Relaxed structures: PbCd6Te7

In PbCd6Te7, every Cd atom was replaced by Mn, Zn or Hg. Each began in the structure of PbCd6Te7, and the atoms and the lattice relaxed within its symmetry.

PbCd6Te7 (R3m), unstable to distortion according to a learned potential, relaxed in PBEsol (Quantum ESPRESSO):
{"group": "R3m", "cell": {"a": 4.609, "c": 81.81}, "sites": [["Cd", "3a", 0, 0, 0.1476], ["Cd", "3a", 0, 0, 0.2849], ["Cd", "3a", 0, 0, 0.5724], ["Cd", "3a", 0, 0, 0.7096], ["Cd", "3a", 0, 0, 0.86], ["Cd", "3a", 0, 0, 0.9973], ["Pb", "3a", 0, 0, 0.4294], ["Te", "3a", 0, 0, 0.032], ["Te", "3a", 0, 0, 0.1822], ["Te", "3a", 0, 0, 0.3195], ["Te", "3a", 0, 0, 0.4692], ["Te", "3a", 0, 0, 0.607], ["Te", "3a", 0, 0, 0.7443], ["Te", "3a", 0, 0, 0.8946]]}

PbHg6Te7 (R3m), relaxed in PBEsol (Quantum ESPRESSO):
{"group": "R3m", "cell": {"a": 4.627, "c": 82.099}, "sites": [["Hg", "3a", 0, 0, 0.0027], ["Hg", "3a", 0, 0, 0.1401], ["Hg", "3a", 0, 0, 0.2905], ["Hg", "3a", 0, 0, 0.4276], ["Hg", "3a", 0, 0, 0.7151], ["Hg", "3a", 0, 0, 0.8524], ["Pb", "3a", 0, 0, 0.5707], ["Te", "3a", 0, 0, 0.1054], ["Te", "3a", 0, 0, 0.2555], ["Te", "3a", 0, 0, 0.393], ["Te", "3a", 0, 0, 0.5307], ["Te", "3a", 0, 0, 0.6805], ["Te", "3a", 0, 0, 0.8179], ["Te", "3a", 0, 0, 0.968]]}

PbZn6Te7 (R3m), held on the lattice of PbCd6Te7, relaxed in PBEsol (Quantum ESPRESSO):
{"group": "R3m", "cell": {"a": 4.611, "c": 81.772}, "sites": [["Pb", "3a", 0, 0, 0.4273], ["Te", "3a", 0, 0, 0.0297], ["Te", "3a", 0, 0, 0.185], ["Te", "3a", 0, 0, 0.3185], ["Te", "3a", 0, 0, 0.4735], ["Te", "3a", 0, 0, 0.6073], ["Te", "3a", 0, 0, 0.7408], ["Te", "3a", 0, 0, 0.8961], ["Zn", "3a", 0, 0, 0.1508], ["Zn", "3a", 0, 0, 0.2843], ["Zn", "3a", 0, 0, 0.5731], ["Zn", "3a", 0, 0, 0.7064], ["Zn", "3a", 0, 0, 0.8619], ["Zn", "3a", 0, 0, 0.9955]]}
